Computed properties of Cs2Au4CdS4 (Ibam)

This crystal was built from K2Au4CdS4 (Ibam) by replacing K by Cs.

VASP relaxed the cell in PBE, with PBE PAW potentials (S, Cd, Cs_sv, Au), a 450 eV cutoff, Gaussian smearing of 0.02 eV. That geometry also served for the hybrid HSE06@PBE (GPAW) and mBJ (VASP). A copy was also relaxed with the machine-learned potential PET-MAD-S 1.6.

Computing times, on virtual CPUs of a shared server
Method | k-points | One run
PBE (VASP) | 4×4×4 | not given
mBJ (VASP) | 4×4×4 | not given
HSE06@PBE (GPAW) | 2×2×2 | 4.5 min on 8 CPUs
PET-MAD-S 1.6 | n/a | under 1 s on 1 CPU
One run is the wall time to compute the 22-atom cell from scratch, at fixed geometry with those k-points, plus any analysis of its bands, orbitals and charges, which differs between methods.

The formation energy's elemental references include the S8 molecule. In PBE, the valence edge lies off the points of symmetry and was only roughly located, which at times puts the hole mass 10% or more off.

Property | Method and value
Band gap (eV) | PBE gives 2.10, HSE06@PBE gives 3.04, mBJ gives 3.06
Formation energy (eV/atom) | PBE gives −0.614, PET-MAD-S 1.6 gives −0.730
Volume per atom (Å³) | PBE gives 29.15, PET-MAD-S 1.6 gives 28.02
Bulk modulus (GPa) | PET-MAD-S 1.6 gives 29
Harmonic-mean electron mass (m_e) | PBE gives 0.486
Harmonic-mean hole mass (m_e) | PBE gives 2.52

In PBE the gap is nearly direct; the valence edge is mainly S p and Au d. Local-orbital vdW-DF-cx in the program SIESTA disagrees on the harmonic-mean hole mass, giving 1.68 m_e.

At 0 K, PET-MAD-S 1.6 finds no imaginary vibration at the zone centre.

Orthorhombic, Ibam (No. 72), with a = 7.157 Å, b = 11.550 Å, c = 15.514 Å
S 16k (0.226, 0.1092, 0.3571)
Cs 8j (0.178, 0.1495, 0)
Cd 4a (0, 0, 1/4)
Au 8i (0, 1/2, 0.1509), 8e (1/4, 1/4, 1/4)

Cd has 4 S at 2.64 Å.